Relaxed structures: In2GaAlAs3P

Films of In2GaAlAs3P with (010) faces were cut to different thicknesses. Each has the bulk's composition, and bare surfaces. Indices refer to the conventional cell of the ordered crystal (Cm). The in-plane lattice was held at the bulk's, and all atoms relaxed.

The (010) surface of In2GaAlAs3P (Cm), 4.1 Å film, relaxed in PBEsol:
16
Lattice="7.1217 0 0 -2.3415 13.4357 0 0 0 15.0588" pbc="T T F"
As 3.685 10.097 6.065
As 3.636 0.268 6.273
As 1.474 3.598 6.346
P -0.887 6.71 6.322
In -1.316 9.046 7.161
In 3.389 12.428 7.19
Ga 1.022 5.805 7.288
Al 3.362 2.431 7.368
Al 2.191 9.149 7.69
Ga -0.148 12.523 7.771
In -0.145 2.328 7.898
In 4.56 5.711 7.869
As 0.303 10.316 8.713
P -2.058 13.428 8.737
As 2.466 6.986 8.786
As 4.855 3.379 8.994

The (010) surface of In2GaAlAs3P (Cm), 6.2 Å film, relaxed in PBEsol:
24
Lattice="7.1217 0 0 -2.3415 13.4357 0 0 0 17.1176" pbc="T T F"
As 1.244 3.458 6.201
As 3.37 0.066 6.305
P -1.017 6.619 6.282
As 3.477 9.943 6.274
In -1.255 9.064 6.836
Al 3.319 2.419 6.918
Ga 1.046 5.77 6.921
In 3.375 12.484 6.854
P 0.226 0.055 8.559
In 0.28 2.618 8.559
As 4.855 3.378 8.559
In 5.016 6.017 8.559
As 2.495 6.9 8.559
Al 2.618 9.405 8.559
As 0.305 10.315 8.559
Ga 0.182 12.816 8.559
Al 3.319 2.419 10.199
Ga 1.046 5.77 10.196
In -1.255 9.064 10.281
In 3.375 12.484 10.263
As 3.37 0.066 10.813
P -1.017 6.619 10.836
As 3.477 9.943 10.844
As 1.244 3.458 10.916

The (010) surface of In2GaAlAs3P (Cm), 8.2 Å film, relaxed in PBEsol:
32
Lattice="7.1217 0 0 -2.3415 13.4357 0 0 0 19.1764" pbc="T T F"
As 1.283 3.469 6.178
As 3.464 9.949 6.201
As 3.404 0.083 6.298
P -1.043 6.6 6.287
In -1.339 9.019 6.942
Ga 0.983 5.73 7.026
In 3.342 12.436 6.988
Al 3.284 2.393 7.061
In 0.189 2.575 8.413
Al 2.503 9.322 8.376
Ga 0.119 12.743 8.437
In 4.895 5.956 8.454
P 0.208 0.029 8.596
As 2.401 6.858 8.639
As 0.236 10.27 8.583
As 4.801 3.335 8.701
As 3.572 0.14 10.537
As 3.63 10.053 10.475
As 1.407 3.552 10.594
P -0.963 6.747 10.58
Ga 1.29 6.026 10.74
In 3.724 12.673 10.722
Al 3.674 2.604 10.8
In -0.982 9.293 10.763
Al 2.114 9.111 12.116
In -0.169 2.301 12.234
In 4.513 5.718 12.188
Ga -0.188 12.448 12.151
As 2.233 6.801 12.878
P -2.214 13.318 12.889
As 4.635 3.232 12.975
As 0.112 10.187 12.999

The (010) surface of In2GaAlAs3P (Cm), 10.3 Å film, relaxed in PBEsol:
40
Lattice="7.1217 0 0 -2.3415 13.4357 0 0 0 21.2352" pbc="T T F"
As 1.23 3.451 6.168
As 3.347 0.045 6.331
P -1.064 6.578 6.298
As 3.427 9.906 6.277
In -1.346 8.998 6.914
Al 3.243 2.378 7
Ga 0.971 5.718 7.002
In 3.299 12.41 6.968
In 0.168 2.563 8.432
P 0.182 0.019 8.55
In 4.905 5.954 8.502
Al 2.506 9.318 8.49
As 0.24 10.273 8.519
Ga 0.098 12.74 8.506
As 4.785 3.335 8.594
As 2.413 6.848 8.6
As 3.5 0.102 10.618
Al 3.619 2.573 10.618
As 1.339 3.503 10.618
Ga 1.275 5.973 10.618
P -0.975 6.723 10.618
In -1.002 9.28 10.618
As 3.584 10.022 10.618
In 3.676 12.672 10.618
As 4.785 3.335 12.641
As 2.413 6.848 12.635
P 0.182 0.019 12.686
In 4.905 5.954 12.733
Al 2.506 9.318 12.745
As 0.24 10.273 12.716
Ga 0.098 12.74 12.729
In 0.168 2.563 12.803
Al 3.243 2.378 14.235
Ga 0.971 5.718 14.233
In -1.346 8.998 14.321
In 3.299 12.41 14.267
As 3.347 0.045 14.904
P -1.064 6.578 14.937
As 3.427 9.906 14.958
As 1.23 3.451 15.067
